Relaxed structures: Ca2Ta2O7

In Ca2Ta2O7, one O atom in 28 (next to 2 Ta) was replaced by P, S or Se. All runs used one cell of 44 atoms, in which the atoms and the lattice relaxed.

Ca2Ta2O7 (Fd-3m), relaxed in r2SCAN+D3(BJ)-ATM:
{"group": "Fd-3m", "origin": 2, "cell": {"a": 10.41}, "sites": [["Ca", "16d", 0, 0, 0.5], ["O", "8b", 0.125, 0.125, 0.625], ["O", "48f", 0.0678, 0.375, 0.375], ["Ta", "16c", 0, 0, 0]]}

Ca2Ta2O7 (Fd-3m), relaxed in HSE12:
{"group": "Fd-3m", "origin": 2, "cell": {"a": 10.414}, "sites": [["Ca", "16c", 0, 0, 0], ["O", "8a", 0.125, 0.125, 0.125], ["O", "48f", 0.0668, 0.375, 0.875], ["Ta", "16d", 0, 0, 0.5]]}

P substituting for O (next to 2 Ta) in Ca2Ta2O7 (Fd-3m), 1 in 28, spin-polarized, relaxed in HSE06:
{"group": "Pmm2", "cell": {"a": 7.35, "b": 7.621, "c": 10.453}, "sites": [["Ca", "2e", 0.2547, 0, 0.3805], ["Ca", "2f", 0.2655, 0.5, 0.8432], ["Ca", "2g", 0, 0.2482, 0.6206], ["Ca", "2h", 0.5, 0.2504, 0.1207], ["O", "1a", 0, 0, 0.2245], ["O", "1a", 0, 0, 0.5037], ["O", "1a", 0, 0, 0.8088], ["O", "1b", 0, 0.5, 0.4397], ["O", "1b", 0, 0.5, 0.7284], ["O", "1c", 0.5, 0, 0.2485], ["O", "1c", 0.5, 0, 0.561], ["O", "1c", 0.5, 0, 0.9377], ["O", "1d", 0.5, 0.5, 0.3095], ["O", "1d", 0.5, 0.5, 0.685], ["O", "1d", 0.5, 0.5, 0.9911], ["O", "4i", 0.1932, 0.3111, 0.2534], ["O", "4i", 0.1932, 0.1705, 0.0126], ["O", "4i", 0.3087, 0.31, 0.5018], ["O", "4i", 0.3091, 0.1931, 0.7533], ["P", "1b", 0, 0.5, 0.0251], ["Ta", "2e", 0.2491, 0, 0.8773], ["Ta", "2f", 0.2495, 0.5, 0.3742], ["Ta", "2g", 0, 0.2271, 0.1361], ["Ta", "2h", 0.5, 0.2478, 0.6237]]}

P substituting for O (next to 2 Ta) in Ca2Ta2O7 (Fd-3m), 1 in 28, spin-polarized, relaxed in PBEsol:
{"group": "Pmm2", "cell": {"a": 7.343, "b": 7.595, "c": 10.417}, "sites": [["Ca", "2e", 0.2535, 0, 0.3798], ["Ca", "2f", 0.2684, 0.5, 0.8448], ["Ca", "2g", 0, 0.2482, 0.6211], ["Ca", "2h", 0.5, 0.2496, 0.1214], ["O", "1a", 0, 0, 0.2256], ["O", "1a", 0, 0, 0.5044], ["O", "1a", 0, 0, 0.8056], ["O", "1b", 0, 0.5, 0.4434], ["O", "1b", 0, 0.5, 0.7339], ["O", "1c", 0.5, 0, 0.2485], ["O", "1c", 0.5, 0, 0.5603], ["O", "1c", 0.5, 0, 0.9371], ["O", "1d", 0.5, 0.5, 0.3097], ["O", "1d", 0.5, 0.5, 0.6854], ["O", "1d", 0.5, 0.5, 0.9924], ["O", "4i", 0.1936, 0.3105, 0.2533], ["O", "4i", 0.195, 0.1699, 0.0124], ["O", "4i", 0.307, 0.3087, 0.5019], ["O", "4i", 0.3082, 0.1957, 0.7535], ["P", "1b", 0, 0.5, 0.0242], ["Ta", "2e", 0.2495, 0, 0.8754], ["Ta", "2f", 0.2486, 0.5, 0.3735], ["Ta", "2g", 0, 0.2275, 0.1339], ["Ta", "2h", 0.5, 0.2481, 0.6228]]}

P substituting for O (next to 2 Ta) in Ca2Ta2O7 (Fd-3m), 1 in 28, spin-polarized, relaxed in r2SCAN:
{"group": "Pmm2", "cell": {"a": 7.352, "b": 7.616, "c": 10.456}, "sites": [["Ca", "2e", 0.2544, 0, 0.3804], ["Ca", "2f", 0.2657, 0.5, 0.8433], ["Ca", "2g", 0, 0.2481, 0.6207], ["Ca", "2h", 0.5, 0.2501, 0.1213], ["O", "1a", 0, 0, 0.2255], ["O", "1a", 0, 0, 0.5038], ["O", "1a", 0, 0, 0.8076], ["O", "1b", 0, 0.5, 0.4406], ["O", "1b", 0, 0.5, 0.7292], ["O", "1c", 0.5, 0, 0.2483], ["O", "1c", 0.5, 0, 0.5605], ["O", "1c", 0.5, 0, 0.9379], ["O", "1d", 0.5, 0.5, 0.3089], ["O", "1d", 0.5, 0.5, 0.685], ["O", "1d", 0.5, 0.5, 0.9913], ["O", "4i", 0.194, 0.3101, 0.2535], ["O", "4i", 0.1941, 0.1706, 0.0126], ["O", "4i", 0.3079, 0.3093, 0.5018], ["O", "4i", 0.3085, 0.1941, 0.7534], ["P", "1b", 0, 0.5, 0.0259], ["Ta", "2e", 0.2493, 0, 0.8766], ["Ta", "2f", 0.2493, 0.5, 0.3739], ["Ta", "2g", 0, 0.2269, 0.1356], ["Ta", "2h", 0.5, 0.2479, 0.6233]]}

P substituting for O (next to 2 Ta) in Ca2Ta2O7 (Fd-3m), 1 in 28, spin-polarized, relaxed in r2SCAN+D3(BJ)-ATM:
{"group": "Pmm2", "cell": {"a": 7.337, "b": 7.599, "c": 10.434}, "sites": [["Ca", "2e", 0.2544, 0, 0.3804], ["Ca", "2f", 0.2656, 0.5, 0.8436], ["Ca", "2g", 0, 0.248, 0.6209], ["Ca", "2h", 0.5, 0.2503, 0.1214], ["O", "1a", 0, 0, 0.226], ["O", "1a", 0, 0, 0.5039], ["O", "1a", 0, 0, 0.8068], ["O", "1b", 0, 0.5, 0.4409], ["O", "1b", 0, 0.5, 0.7295], ["O", "1c", 0.5, 0, 0.2482], ["O", "1c", 0.5, 0, 0.5601], ["O", "1c", 0.5, 0, 0.9379], ["O", "1d", 0.5, 0.5, 0.3083], ["O", "1d", 0.5, 0.5, 0.6851], ["O", "1d", 0.5, 0.5, 0.9915], ["O", "4i", 0.1945, 0.3096, 0.2535], ["O", "4i", 0.1945, 0.171, 0.0125], ["O", "4i", 0.3075, 0.3089, 0.5017], ["O", "4i", 0.3081, 0.1945, 0.7533], ["P", "1b", 0, 0.5, 0.0258], ["Ta", "2e", 0.2492, 0, 0.8765], ["Ta", "2f", 0.2493, 0.5, 0.3739], ["Ta", "2g", 0, 0.227, 0.1356], ["Ta", "2h", 0.5, 0.2479, 0.6233]]}

P substituting for O (next to 2 Ta) in Ca2Ta2O7 (Fd-3m), 1 in 28, spin-polarized, relaxed in HSE12:
{"group": "Pmm2", "cell": {"a": 7.337, "b": 7.607, "c": 10.435}, "sites": [["Ca", "2e", 0.2549, 0, 0.3804], ["Ca", "2f", 0.2656, 0.5, 0.8429], ["Ca", "2g", 0, 0.2479, 0.6207], ["Ca", "2h", 0.5, 0.2506, 0.1205], ["O", "1a", 0, 0, 0.2241], ["O", "1a", 0, 0, 0.5034], ["O", "1a", 0, 0, 0.8087], ["O", "1b", 0, 0.5, 0.4394], ["O", "1b", 0, 0.5, 0.728], ["O", "1c", 0.5, 0, 0.2483], ["O", "1c", 0.5, 0, 0.5608], ["O", "1c", 0.5, 0, 0.9376], ["O", "1d", 0.5, 0.5, 0.3093], ["O", "1d", 0.5, 0.5, 0.6848], ["O", "1d", 0.5, 0.5, 0.9908], ["O", "4i", 0.1931, 0.1706, 0.0126], ["O", "4i", 0.1932, 0.311, 0.2535], ["O", "4i", 0.3087, 0.3099, 0.5017], ["O", "4i", 0.3091, 0.1931, 0.7531], ["P", "1b", 0, 0.5, 0.0243], ["Ta", "2e", 0.2488, 0, 0.878], ["Ta", "2f", 0.2498, 0.5, 0.3748], ["Ta", "2g", 0, 0.2277, 0.1368], ["Ta", "2h", 0.5, 0.2475, 0.6242]]}

S substituting for O (next to 2 Ta) in Ca2Ta2O7 (Fd-3m), 1 in 28, relaxed in HSE06:
{"group": "Pmm2", "cell": {"a": 7.36, "b": 7.59, "c": 10.432}, "sites": [["Ca", "2e", 0.2549, 0, 0.38], ["Ca", "2f", 0.2648, 0.5, 0.8502], ["Ca", "2g", 0, 0.2485, 0.6222], ["Ca", "2h", 0.5, 0.2512, 0.1208], ["O", "1a", 0, 0, 0.2153], ["O", "1a", 0, 0, 0.5018], ["O", "1a", 0, 0, 0.8072], ["O", "1b", 0, 0.5, 0.44], ["O", "1b", 0, 0.5, 0.7328], ["O", "1c", 0.5, 0, 0.2483], ["O", "1c", 0.5, 0, 0.5607], ["O", "1c", 0.5, 0, 0.9369], ["O", "1d", 0.5, 0.5, 0.3085], ["O", "1d", 0.5, 0.5, 0.6862], ["O", "1d", 0.5, 0.5, 0.9929], ["O", "4i", 0.1913, 0.3109, 0.253], ["O", "4i", 0.1925, 0.1722, 0.0105], ["O", "4i", 0.3088, 0.1936, 0.7525], ["O", "4i", 0.309, 0.3099, 0.5011], ["S", "1b", 0, 0.5, 0.0244], ["Ta", "2e", 0.2482, 0, 0.878], ["Ta", "2f", 0.2505, 0.5, 0.3761], ["Ta", "2g", 0, 0.2319, 0.1352], ["Ta", "2h", 0.5, 0.2478, 0.6257]]}

S substituting for O (next to 2 Ta) in Ca2Ta2O7 (Fd-3m), 1 in 28, relaxed in PBEsol:
{"group": "Pmm2", "cell": {"a": 7.346, "b": 7.568, "c": 10.409}, "sites": [["Ca", "2e", 0.2545, 0, 0.3798], ["Ca", "2f", 0.2653, 0.5, 0.85], ["Ca", "2g", 0, 0.2488, 0.6219], ["Ca", "2h", 0.5, 0.2508, 0.1206], ["O", "1a", 0, 0, 0.2176], ["O", "1a", 0, 0, 0.5019], ["O", "1a", 0, 0, 0.8051], ["O", "1b", 0, 0.5, 0.4417], ["O", "1b", 0, 0.5, 0.7337], ["O", "1c", 0.5, 0, 0.2481], ["O", "1c", 0.5, 0, 0.56], ["O", "1c", 0.5, 0, 0.9373], ["O", "1d", 0.5, 0.5, 0.3078], ["O", "1d", 0.5, 0.5, 0.6864], ["O", "1d", 0.5, 0.5, 0.993], ["O", "4i", 0.1923, 0.3103, 0.2531], ["O", "4i", 0.1937, 0.1726, 0.0109], ["O", "4i", 0.3077, 0.3087, 0.5013], ["O", "4i", 0.3078, 0.1953, 0.7531], ["S", "1b", 0, 0.5, 0.024], ["Ta", "2e", 0.2483, 0, 0.8771], ["Ta", "2f", 0.2503, 0.5, 0.3758], ["Ta", "2g", 0, 0.2316, 0.1347], ["Ta", "2h", 0.5, 0.2479, 0.6253]]}

S substituting for O (next to 2 Ta) in Ca2Ta2O7 (Fd-3m), 1 in 28, relaxed in r2SCAN:
{"group": "Pmm2", "cell": {"a": 7.362, "b": 7.588, "c": 10.435}, "sites": [["Ca", "2e", 0.2547, 0, 0.3798], ["Ca", "2f", 0.265, 0.5, 0.8501], ["Ca", "2g", 0, 0.2484, 0.6222], ["Ca", "2h", 0.5, 0.2511, 0.121], ["O", "1a", 0, 0, 0.2163], ["O", "1a", 0, 0, 0.5018], ["O", "1a", 0, 0, 0.8061], ["O", "1b", 0, 0.5, 0.4408], ["O", "1b", 0, 0.5, 0.7332], ["O", "1c", 0.5, 0, 0.248], ["O", "1c", 0.5, 0, 0.5602], ["O", "1c", 0.5, 0, 0.9372], ["O", "1d", 0.5, 0.5, 0.3079], ["O", "1d", 0.5, 0.5, 0.6862], ["O", "1d", 0.5, 0.5, 0.993], ["O", "4i", 0.1921, 0.3101, 0.2532], ["O", "4i", 0.1932, 0.1724, 0.0107], ["O", "4i", 0.3082, 0.1945, 0.7526], ["O", "4i", 0.3083, 0.3092, 0.5011], ["S", "1b", 0, 0.5, 0.0249], ["Ta", "2e", 0.2483, 0, 0.8775], ["Ta", "2f", 0.2504, 0.5, 0.3759], ["Ta", "2g", 0, 0.2317, 0.135], ["Ta", "2h", 0.5, 0.2479, 0.6254]]}

S substituting for O (next to 2 Ta) in Ca2Ta2O7 (Fd-3m), 1 in 28, relaxed in r2SCAN+D3(BJ)-ATM:
{"group": "Pmm2", "cell": {"a": 7.347, "b": 7.57, "c": 10.413}, "sites": [["Ca", "2e", 0.2547, 0, 0.3798], ["Ca", "2f", 0.2651, 0.5, 0.8502], ["Ca", "2g", 0, 0.2484, 0.6222], ["Ca", "2h", 0.5, 0.2511, 0.1211], ["O", "1a", 0, 0, 0.2169], ["O", "1a", 0, 0, 0.5019], ["O", "1a", 0, 0, 0.8055], ["O", "1b", 0, 0.5, 0.4412], ["O", "1b", 0, 0.5, 0.7335], ["O", "1c", 0.5, 0, 0.248], ["O", "1c", 0.5, 0, 0.5598], ["O", "1c", 0.5, 0, 0.9374], ["O", "1d", 0.5, 0.5, 0.3075], ["O", "1d", 0.5, 0.5, 0.6863], ["O", "1d", 0.5, 0.5, 0.9931], ["O", "4i", 0.1925, 0.3097, 0.2532], ["O", "4i", 0.1936, 0.1727, 0.0107], ["O", "4i", 0.3078, 0.1949, 0.7527], ["O", "4i", 0.3079, 0.3088, 0.5011], ["S", "1b", 0, 0.5, 0.0248], ["Ta", "2e", 0.2483, 0, 0.8773], ["Ta", "2f", 0.2503, 0.5, 0.3758], ["Ta", "2g", 0, 0.2316, 0.1349], ["Ta", "2h", 0.5, 0.2479, 0.6253]]}

S substituting for O (next to 2 Ta) in Ca2Ta2O7 (Fd-3m), 1 in 28, relaxed in HSE12:
{"group": "Pmm2", "cell": {"a": 7.348, "b": 7.577, "c": 10.414}, "sites": [["Ca", "2e", 0.2549, 0, 0.38], ["Ca", "2f", 0.2648, 0.5, 0.8502], ["Ca", "2g", 0, 0.2486, 0.6221], ["Ca", "2h", 0.5, 0.2511, 0.1207], ["O", "1a", 0, 0, 0.2154], ["O", "1a", 0, 0, 0.5018], ["O", "1a", 0, 0, 0.8072], ["O", "1b", 0, 0.5, 0.4401], ["O", "1b", 0, 0.5, 0.7328], ["O", "1c", 0.5, 0, 0.2483], ["O", "1c", 0.5, 0, 0.5607], ["O", "1c", 0.5, 0, 0.9371], ["O", "1d", 0.5, 0.5, 0.3086], ["O", "1d", 0.5, 0.5, 0.6863], ["O", "1d", 0.5, 0.5, 0.9929], ["O", "4i", 0.1913, 0.3108, 0.2531], ["O", "4i", 0.1925, 0.1722, 0.0106], ["O", "4i", 0.3088, 0.1936, 0.7525], ["O", "4i", 0.3089, 0.3098, 0.5011], ["S", "1b", 0, 0.5, 0.0243], ["Ta", "2e", 0.2483, 0, 0.8779], ["Ta", "2f", 0.2504, 0.5, 0.376], ["Ta", "2g", 0, 0.2318, 0.1351], ["Ta", "2h", 0.5, 0.2479, 0.6255]]}

Se substituting for O (next to 2 Ta) in Ca2Ta2O7 (Fd-3m), 1 in 28, relaxed in HSE06:
{"group": "Pmm2", "cell": {"a": 7.362, "b": 7.639, "c": 10.446}, "sites": [["Ca", "2e", 0.2562, 0, 0.3809], ["Ca", "2f", 0.2696, 0.5, 0.8425], ["Ca", "2g", 0, 0.2475, 0.6217], ["Ca", "2h", 0.5, 0.2518, 0.1194], ["O", "1a", 0, 0, 0.2202], ["O", "1a", 0, 0, 0.5022], ["O", "1a", 0, 0, 0.8079], ["O", "1b", 0, 0.5, 0.439], ["O", "1b", 0, 0.5, 0.7279], ["O", "1c", 0.5, 0, 0.2479], ["O", "1c", 0.5, 0, 0.5604], ["O", "1c", 0.5, 0, 0.9361], ["O", "1d", 0.5, 0.5, 0.3087], ["O", "1d", 0.5, 0.5, 0.6833], ["O", "1d", 0.5, 0.5, 0.9899], ["O", "4i", 0.1913, 0.3114, 0.254], ["O", "4i", 0.1926, 0.1687, 0.0131], ["O", "4i", 0.3091, 0.31, 0.5013], ["O", "4i", 0.3092, 0.1935, 0.7528], ["Se", "1b", 0, 0.5, 0.0175], ["Ta", "2e", 0.2474, 0, 0.8802], ["Ta", "2f", 0.251, 0.5, 0.3773], ["Ta", "2g", 0, 0.229, 0.139], ["Ta", "2h", 0.5, 0.2463, 0.626]]}

Se substituting for O (next to 2 Ta) in Ca2Ta2O7 (Fd-3m), 1 in 28, relaxed in PBEsol:
{"group": "Pmm2", "cell": {"a": 7.348, "b": 7.616, "c": 10.423}, "sites": [["Ca", "2e", 0.2559, 0, 0.3809], ["Ca", "2f", 0.2701, 0.5, 0.8422], ["Ca", "2g", 0, 0.2478, 0.6214], ["Ca", "2h", 0.5, 0.2513, 0.1193], ["O", "1a", 0, 0, 0.2228], ["O", "1a", 0, 0, 0.5023], ["O", "1a", 0, 0, 0.8057], ["O", "1b", 0, 0.5, 0.4408], ["O", "1b", 0, 0.5, 0.7289], ["O", "1c", 0.5, 0, 0.2477], ["O", "1c", 0.5, 0, 0.5597], ["O", "1c", 0.5, 0, 0.9365], ["O", "1d", 0.5, 0.5, 0.3079], ["O", "1d", 0.5, 0.5, 0.6832], ["O", "1d", 0.5, 0.5, 0.9899], ["O", "4i", 0.1923, 0.3109, 0.2541], ["O", "4i", 0.1937, 0.1691, 0.0135], ["O", "4i", 0.3078, 0.3088, 0.5016], ["O", "4i", 0.3084, 0.1951, 0.7535], ["Se", "1b", 0, 0.5, 0.0171], ["Ta", "2e", 0.2475, 0, 0.8791], ["Ta", "2f", 0.2508, 0.5, 0.3769], ["Ta", "2g", 0, 0.2285, 0.1384], ["Ta", "2h", 0.5, 0.2464, 0.6255]]}

Se substituting for O (next to 2 Ta) in Ca2Ta2O7 (Fd-3m), 1 in 28, relaxed in r2SCAN:
{"group": "Pmm2", "cell": {"a": 7.363, "b": 7.637, "c": 10.448}, "sites": [["Ca", "2e", 0.256, 0, 0.3808], ["Ca", "2f", 0.2697, 0.5, 0.8425], ["Ca", "2g", 0, 0.2474, 0.6217], ["Ca", "2h", 0.5, 0.2516, 0.1197], ["O", "1a", 0, 0, 0.2214], ["O", "1a", 0, 0, 0.5022], ["O", "1a", 0, 0, 0.8067], ["O", "1b", 0, 0.5, 0.4399], ["O", "1b", 0, 0.5, 0.7283], ["O", "1c", 0.5, 0, 0.2476], ["O", "1c", 0.5, 0, 0.5599], ["O", "1c", 0.5, 0, 0.9364], ["O", "1d", 0.5, 0.5, 0.308], ["O", "1d", 0.5, 0.5, 0.6831], ["O", "1d", 0.5, 0.5, 0.99], ["O", "4i", 0.1921, 0.3106, 0.2543], ["O", "4i", 0.1933, 0.1688, 0.0133], ["O", "4i", 0.3083, 0.3093, 0.5014], ["O", "4i", 0.3086, 0.1944, 0.753], ["Se", "1b", 0, 0.5, 0.0181], ["Ta", "2e", 0.2476, 0, 0.8795], ["Ta", "2f", 0.2509, 0.5, 0.377], ["Ta", "2g", 0, 0.2287, 0.1386], ["Ta", "2h", 0.5, 0.2464, 0.6256]]}

Se substituting for O (next to 2 Ta) in Ca2Ta2O7 (Fd-3m), 1 in 28, relaxed in r2SCAN+D3(BJ)-ATM:
{"group": "Pmm2", "cell": {"a": 7.348, "b": 7.619, "c": 10.425}, "sites": [["Ca", "2e", 0.2559, 0, 0.3808], ["Ca", "2f", 0.2698, 0.5, 0.8426], ["Ca", "2g", 0, 0.2475, 0.6216], ["Ca", "2h", 0.5, 0.2515, 0.1198], ["O", "1a", 0, 0, 0.2222], ["O", "1a", 0, 0, 0.5023], ["O", "1a", 0, 0, 0.8061], ["O", "1b", 0, 0.5, 0.4404], ["O", "1b", 0, 0.5, 0.7286], ["O", "1c", 0.5, 0, 0.2476], ["O", "1c", 0.5, 0, 0.5596], ["O", "1c", 0.5, 0, 0.9367], ["O", "1d", 0.5, 0.5, 0.3077], ["O", "1d", 0.5, 0.5, 0.6831], ["O", "1d", 0.5, 0.5, 0.9901], ["O", "4i", 0.1925, 0.3102, 0.2543], ["O", "4i", 0.1937, 0.1691, 0.0133], ["O", "4i", 0.3079, 0.3088, 0.5014], ["O", "4i", 0.3083, 0.1948, 0.7531], ["Se", "1b", 0, 0.5, 0.0181], ["Ta", "2e", 0.2477, 0, 0.8791], ["Ta", "2f", 0.2507, 0.5, 0.3767], ["Ta", "2g", 0, 0.2283, 0.1384], ["Ta", "2h", 0.5, 0.2465, 0.6253]]}

Se substituting for O (next to 2 Ta) in Ca2Ta2O7 (Fd-3m), 1 in 28, relaxed in HSE12:
{"group": "Pmm2", "cell": {"a": 7.349, "b": 7.626, "c": 10.427}, "sites": [["Ca", "2e", 0.2561, 0, 0.3809], ["Ca", "2f", 0.2696, 0.5, 0.8425], ["Ca", "2g", 0, 0.2476, 0.6216], ["Ca", "2h", 0.5, 0.2516, 0.1193], ["O", "1a", 0, 0, 0.2205], ["O", "1a", 0, 0, 0.5023], ["O", "1a", 0, 0, 0.808], ["O", "1b", 0, 0.5, 0.4393], ["O", "1b", 0, 0.5, 0.728], ["O", "1c", 0.5, 0, 0.2479], ["O", "1c", 0.5, 0, 0.5604], ["O", "1c", 0.5, 0, 0.9364], ["O", "1d", 0.5, 0.5, 0.3089], ["O", "1d", 0.5, 0.5, 0.6833], ["O", "1d", 0.5, 0.5, 0.9898], ["O", "4i", 0.1913, 0.3113, 0.2542], ["O", "4i", 0.1926, 0.1686, 0.0132], ["O", "4i", 0.309, 0.3099, 0.5014], ["O", "4i", 0.3093, 0.1934, 0.7528], ["Se", "1b", 0, 0.5, 0.0175], ["Ta", "2e", 0.2476, 0, 0.8799], ["Ta", "2f", 0.2508, 0.5, 0.377], ["Ta", "2g", 0, 0.2287, 0.1388], ["Ta", "2h", 0.5, 0.2464, 0.6257]]}
